Relaxed structures from a DFT study of interstitial Zn in Si (Fd-3m)

They can include metastable forms, forms that only their symmetry keeps from distorting, and reference structures, such as a clean host or a free molecule. Many lattices were held, and may come from another functional.

A supercell with the defect (64 Si and 1 Zn atoms, charge +1, net moment 1 μB), relaxed in r2SCAN:
65
Lattice="0 0 10.8796 0 -10.8796 0 10.8796 0 0" pbc="T T T"
Si 0.736 -10.257 0.738
Si 6.111 -10.21 0.691
Si 3.408 -7.47 0.692
Si 8.785 -7.425 0.736
Si 0.689 -4.751 0.691
Si 6.107 -4.747 0.676
Si 3.413 -2.053 0.676
Si 8.829 -2.049 0.692
Si 4.76 -8.84 2.042
Si 2.043 -6.116 2.045
Si 4.76 -3.4 2.045
Si 10.199 -3.4 2.042
Si 7.476 -0.683 2.045
Si 10.2 -8.84 2.077
Si 7.429 -6.069 2.092
Si 2.092 -0.733 2.094
Si 3.413 -10.194 3.415
Si 8.829 -10.21 3.41
Si 0.689 -7.47 3.41
Si 6.107 -7.486 3.414
Si 3.401 -4.759 3.403
Si 8.845 -4.747 3.414
Si 0.674 -2.053 3.414
Si 6.118 -2.042 3.403
Si 2.04 -8.84 4.761
Si 7.478 -8.84 4.761
Si 4.76 -6.116 4.761
Si 10.199 -6.119 4.761
Si 2.043 -3.4 4.761
Si 7.475 -3.4 4.761
Si 4.759 -0.684 4.761
Si 10.199 -0.681 4.761
Si 0.689 -10.21 6.113
Si 6.106 -10.194 6.108
Si 3.413 -7.486 6.108
Si 8.829 -7.47 6.113
Si 6.118 -4.758 6.12
Si 0.674 -4.747 6.108
Si 8.845 -2.053 6.108
Si 3.401 -2.042 6.12
Si 10.199 -8.839 7.445
Si 2.093 -6.067 7.428
Si 7.428 -0.732 7.429
Si 4.759 -8.84 7.48
Si 7.475 -6.116 7.478
Si 4.759 -3.4 7.477
Si 10.199 -3.4 7.48
Si 2.043 -0.684 7.478
Si 8.783 -10.256 8.785
Si 3.408 -10.21 8.831
Si 6.111 -7.47 8.831
Si 0.737 -7.423 8.784
Si 8.829 -4.751 8.831
Si 3.413 -4.747 8.847
Si 6.106 -2.053 8.847
Si 0.689 -2.049 8.831
Si 2.076 -8.84 10.201
Si 7.444 -8.84 10.201
Zn 10.205 -8.841 10.198
Si 4.76 -6.119 10.201
Si 10.2 -6.084 10.201
Si 2.04 -3.4 10.201
Si 7.478 -3.4 10.201
Si 4.759 -0.681 10.201
Si 10.199 -0.716 10.202

A supercell with the defect (216 Si and 1 Zn atoms, charge +1, net moment 1 μB), relaxed in r2SCAN:
217
Lattice="0 0 16.3194 0 -16.3194 0 16.3194 0 0" pbc="T T T"
Si 0.739 -15.699 0.739
Si 11.546 -15.652 0.69
Si 6.123 -15.641 0.681
Si 3.414 -12.909 0.691
Si 8.836 -12.919 0.681
Si 14.223 -12.863 0.737
Si 0.692 -10.186 0.69
Si 6.122 -10.197 0.681
Si 11.541 -10.182 0.673
Si 3.403 -7.478 0.681
Si 8.836 -7.476 0.679
Si 14.279 -7.476 0.681
Si 0.681 -4.763 0.681
Si 6.124 -4.764 0.679
Si 11.557 -4.762 0.681
Si 3.418 -2.058 0.675
Si 14.268 -2.054 0.691
Si 8.838 -2.043 0.681
Si 4.767 -14.281 2.043
Si 10.192 -14.278 2.042
Si 2.045 -11.555 2.045
Si 7.478 -11.558 2.042
Si 4.761 -8.838 2.041
Si 10.19 -8.83 2.045
Si 15.637 -8.832 2.042
Si 2.041 -6.12 2.042
Si 7.479 -6.119 2.043
Si 12.918 -6.118 2.042
Si 4.769 -3.409 2.045
Si 10.198 -3.401 2.041
Si 15.641 -3.407 2.043
Si 7.48 -0.681 2.042
Si 12.915 -0.685 2.045
Si 15.64 -14.28 2.08
Si 12.863 -11.503 2.096
Si 2.098 -0.738 2.102
Si 14.269 -15.652 3.413
Si 3.42 -15.635 3.42
Si 8.838 -15.642 3.403
Si 0.693 -12.909 3.413
Si 6.122 -12.918 3.403
Si 11.541 -12.926 3.418
Si 3.404 -10.195 3.404
Si 8.836 -10.198 3.401
Si 14.286 -10.181 3.418
Si 0.682 -7.478 3.403
Si 6.12 -7.479 3.401
Si 11.558 -7.477 3.401
Si 3.402 -4.763 3.401
Si 8.839 -4.76 3.401
Si 14.278 -4.762 3.403
Si 0.675 -2.06 3.42
Si 6.123 -2.042 3.401
Si 11.555 -2.045 3.404
Si 2.043 -14.281 4.767
Si 7.479 -14.279 4.762
Si 12.917 -14.277 4.768
Si 4.761 -11.559 4.762
Si 10.19 -11.554 4.77
Si 15.637 -11.557 4.768
Si 2.04 -8.838 4.762
Si 7.478 -8.838 4.762
Si 12.914 -8.83 4.77
Si 4.761 -6.121 4.762
Si 10.198 -6.118 4.762
Si 15.639 -6.119 4.762
Si 2.044 -3.41 4.77
Si 7.48 -3.401 4.762
Si 12.919 -3.401 4.762
Si 4.77 -0.684 4.77
Si 10.198 -0.68 4.762
Si 15.641 -0.683 4.767
Si 0.681 -15.64 6.123
Si 6.124 -15.64 6.124
Si 11.557 -15.642 6.122
Si 3.403 -12.918 6.122
Si 8.836 -12.92 6.124
Si 14.279 -12.919 6.124
Si 0.682 -10.197 6.122
Si 6.12 -10.199 6.12
Si 11.558 -10.198 6.123
Si 3.401 -7.479 6.12
Si 8.839 -7.479 6.12
Si 14.28 -7.476 6.124
Si 0.681 -4.764 6.124
Si 6.12 -4.76 6.12
Si 11.559 -4.76 6.12
Si 3.402 -2.042 6.122
Si 8.839 -2.041 6.12
Si 14.278 -2.043 6.122
Si 4.761 -14.279 7.48
Si 10.197 -14.279 7.48
Si 15.639 -14.279 7.48
Si 2.041 -11.558 7.48
Si 7.479 -11.557 7.48
Si 12.918 -11.558 7.481
Si 4.761 -8.838 7.479
Si 10.198 -8.838 7.481
Si 15.639 -8.838 7.48
Si 2.041 -6.119 7.48
Si 7.479 -6.119 7.48
Si 12.917 -6.119 7.48
Si 4.761 -3.401 7.481
Si 10.198 -3.401 7.479
Si 15.639 -3.402 7.48
Si 2.041 -0.681 7.481
Si 7.479 -0.681 7.48
Si 12.918 -0.681 7.479
Si 3.403 -15.642 8.837
Si 8.836 -15.64 8.835
Si 14.279 -15.641 8.836
Si 0.681 -12.919 8.837
Si 6.124 -12.92 8.836
Si 11.557 -12.918 8.838
Si 3.402 -10.198 8.837
Si 8.839 -10.199 8.839
Si 14.278 -10.197 8.838
Si 0.681 -7.476 8.835
Si 6.12 -7.48 8.839
Si 11.559 -7.479 8.839
Si 3.401 -4.761 8.839
Si 8.839 -4.761 8.839
Si 14.28 -4.764 8.836
Si 0.682 -2.043 8.837
Si 6.121 -2.041 8.839
Si 11.558 -2.042 8.836
Si 2.042 -14.277 10.193
Si 7.479 -14.279 10.198
Si 12.916 -14.282 10.193
Si 4.769 -11.555 10.191
Si 10.198 -11.559 10.199
Si 15.641 -11.556 10.193
Si 2.044 -8.83 10.19
Si 7.48 -8.838 10.199
Si 12.919 -8.838 10.199
Si 4.761 -6.118 10.199
Si 10.198 -6.121 10.199
Si 15.639 -6.12 10.198
Si 2.04 -3.401 10.198
Si 7.478 -3.401 10.199
Si 12.915 -3.409 10.191
Si 4.761 -0.68 10.198
Si 10.19 -0.684 10.19
Si 15.637 -0.682 10.193
Si 0.692 -15.651 11.547
Si 11.54 -15.635 11.54
Si 3.418 -12.925 11.542
Si 14.268 -12.909 11.545
Si 0.675 -10.18 11.54
Si 14.285 -2.058 11.541
Si 6.122 -15.642 11.557
Si 8.838 -12.918 11.556
Si 6.123 -10.198 11.558
Si 11.555 -10.195 11.555
Si 3.402 -7.477 11.558
Si 8.839 -7.479 11.559
Si 14.278 -7.478 11.556
Si 0.682 -4.762 11.557
Si 6.121 -4.761 11.558
Si 11.558 -4.763 11.558
Si 3.405 -2.045 11.554
Si 8.837 -2.042 11.558
Si 4.766 -14.277 12.917
Si 10.192 -14.281 12.917
Si 15.639 -14.279 12.882
Si 7.48 -11.558 12.918
Si 12.915 -11.555 12.914
Si 2.097 -11.498 12.862
Si 4.77 -8.83 12.915
Si 10.198 -8.838 12.919
Si 15.641 -8.832 12.917
Si 2.041 -6.119 12.918
Si 7.479 -6.119 12.919
Si 12.918 -6.12 12.918
Si 4.761 -3.401 12.919
Si 10.19 -3.41 12.915
Si 15.637 -3.406 12.917
Si 2.045 -0.685 12.915
Si 7.479 -0.681 12.918
Si 12.858 -0.737 12.862
Si 14.221 -15.699 14.221
Si 0.739 -12.861 14.221
Si 3.412 -15.651 14.268
Si 8.837 -15.64 14.279
Si 6.123 -12.919 14.278
Si 11.546 -12.909 14.267
Si 3.42 -10.18 14.284
Si 8.838 -10.197 14.277
Si 14.269 -10.186 14.267
Si 0.681 -7.477 14.279
Si 6.124 -7.476 14.279
Si 11.557 -7.478 14.277
Si 3.403 -4.762 14.277
Si 8.836 -4.764 14.279
Si 14.279 -4.763 14.278
Si 0.692 -2.053 14.268
Si 11.54 -2.06 14.284
Si 6.122 -2.043 14.277
Si 2.078 -14.279 15.64
Si 7.479 -14.279 15.64
Si 12.879 -14.28 15.639
Zn 15.643 -14.283 15.638
Si 4.767 -11.556 15.638
Si 10.192 -11.557 15.641
Si 15.64 -11.519 15.639
Si 2.043 -8.832 15.638
Si 7.479 -8.838 15.64
Si 12.917 -8.832 15.642
Si 4.761 -6.12 15.64
Si 10.197 -6.119 15.64
Si 15.639 -6.119 15.64
Si 2.042 -3.406 15.642
Si 7.479 -3.402 15.64
Si 12.916 -3.407 15.637
Si 4.766 -0.682 15.642
Si 10.192 -0.683 15.638
Si 15.639 -0.718 15.64

A supercell with the defect (64 Si and 1 Zn atoms, charge +1, net moment 1 μB), relaxed in HSE06 with r2SCAN's correction to the forces for the k-mesh:
65
Lattice="0 0 10.8634 0 -10.8634 0 10.8634 0 0" pbc="T T T"
Si 0.742 -10.248 0.74
Si 6.103 -10.196 0.688
Si 3.405 -7.46 0.688
Si 8.766 -7.408 0.74
Si 0.69 -4.745 0.688
Si 6.098 -4.74 0.672
Si 3.409 -2.052 0.672
Si 8.817 -2.047 0.688
Si 4.752 -8.826 2.039
Si 2.039 -6.107 2.041
Si 4.751 -3.394 2.042
Si 10.183 -3.394 2.039
Si 7.464 -0.682 2.041
Si 10.183 -8.826 2.075
Si 7.412 -6.054 2.094
Si 2.092 -0.734 2.096
Si 3.41 -10.178 3.409
Si 8.817 -10.196 3.403
Si 0.69 -7.46 3.403
Si 6.098 -7.476 3.408
Si 3.397 -4.753 3.395
Si 8.834 -4.74 3.408
Si 0.673 -2.052 3.409
Si 6.11 -2.04 3.395
Si 2.036 -8.825 4.755
Si 7.467 -8.826 4.754
Si 4.752 -6.106 4.754
Si 10.183 -6.109 4.754
Si 2.04 -3.394 4.754
Si 7.463 -3.394 4.754
Si 4.751 -0.683 4.754
Si 10.183 -0.679 4.755
Si 0.69 -10.196 6.101
Si 6.097 -10.179 6.096
Si 3.409 -7.476 6.096
Si 8.817 -7.46 6.101
Si 6.11 -4.753 6.108
Si 0.673 -4.739 6.096
Si 8.833 -2.052 6.096
Si 3.397 -2.039 6.109
Si 10.184 -8.826 7.433
Si 2.092 -6.052 7.414
Si 7.41 -0.734 7.414
Si 4.751 -8.826 7.469
Si 7.464 -6.107 7.466
Si 4.752 -3.394 7.465
Si 10.183 -3.394 7.469
Si 2.038 -0.681 7.467
Si 3.404 -10.196 8.816
Si 8.766 -10.247 8.764
Si 6.102 -7.46 8.816
Si 0.742 -7.408 8.763
Si 3.41 -4.739 8.833
Si 8.817 -4.745 8.815
Si 6.097 -2.052 8.833
Si 0.69 -2.047 8.816
Si 2.073 -8.826 10.186
Si 7.431 -8.826 10.186
Zn 10.187 -8.826 10.183
Si 4.752 -6.109 10.186
Si 10.183 -6.073 10.186
Si 2.036 -3.394 10.186
Si 7.467 -3.394 10.186
Si 4.751 -0.679 10.186
Si 10.183 -0.715 10.186

A supercell with the defect (64 Si and 1 Zn atoms, charge +1, net moment 1 μB), relaxed in PBEsol with r2SCAN's correction to the forces for the k-mesh:
65
Lattice="0 0 10.8716 0 -10.8716 0 10.8716 0 0" pbc="T T T"
Si 0.741 -10.254 0.741
Si 6.108 -10.202 0.688
Si 3.405 -7.465 0.689
Si 8.774 -7.416 0.738
Si 0.689 -4.75 0.689
Si 6.101 -4.743 0.671
Si 3.413 -2.055 0.669
Si 8.824 -2.046 0.689
Si 4.755 -8.832 2.039
Si 2.04 -6.111 2.044
Si 4.755 -3.397 2.045
Si 10.191 -3.396 2.039
Si 7.469 -0.682 2.044
Si 10.191 -8.833 2.071
Si 7.415 -6.057 2.098
Si 2.096 -0.737 2.095
Si 3.412 -10.185 3.411
Si 8.824 -10.202 3.404
Si 0.689 -7.466 3.404
Si 6.101 -7.483 3.411
Si 3.399 -4.756 3.398
Si 8.842 -4.743 3.412
Si 0.672 -2.054 3.411
Si 6.114 -2.041 3.398
Si 2.036 -8.833 4.757
Si 7.474 -8.832 4.758
Si 4.755 -6.11 4.757
Si 10.191 -6.115 4.758
Si 2.041 -3.397 4.757
Si 7.468 -3.397 4.758
Si 4.755 -0.683 4.758
Si 10.191 -0.677 4.757
Si 0.689 -10.203 6.108
Si 6.102 -10.186 6.101
Si 3.413 -7.485 6.099
Si 8.824 -7.465 6.108
Si 6.114 -4.756 6.113
Si 0.673 -4.743 6.1
Si 8.843 -2.055 6.099
Si 3.399 -2.041 6.113
Si 10.191 -8.832 7.444
Si 2.096 -6.058 7.417
Si 7.418 -0.737 7.418
Si 4.756 -8.833 7.477
Si 7.469 -6.111 7.473
Si 4.755 -3.397 7.471
Si 10.191 -3.397 7.477
Si 2.04 -0.682 7.472
Si 8.773 -10.253 8.772
Si 3.405 -10.203 8.823
Si 6.108 -7.466 8.824
Si 0.741 -7.413 8.771
Si 3.413 -4.743 8.84
Si 8.824 -4.75 8.824
Si 6.102 -2.054 8.84
Si 0.689 -2.047 8.823
Si 2.069 -8.832 10.193
Si 7.442 -8.833 10.193
Zn 10.196 -8.835 10.189
Si 4.755 -6.115 10.194
Si 10.191 -6.083 10.193
Si 2.035 -3.397 10.193
Si 7.474 -3.396 10.193
Si 4.756 -0.677 10.193
Si 10.191 -0.71 10.194
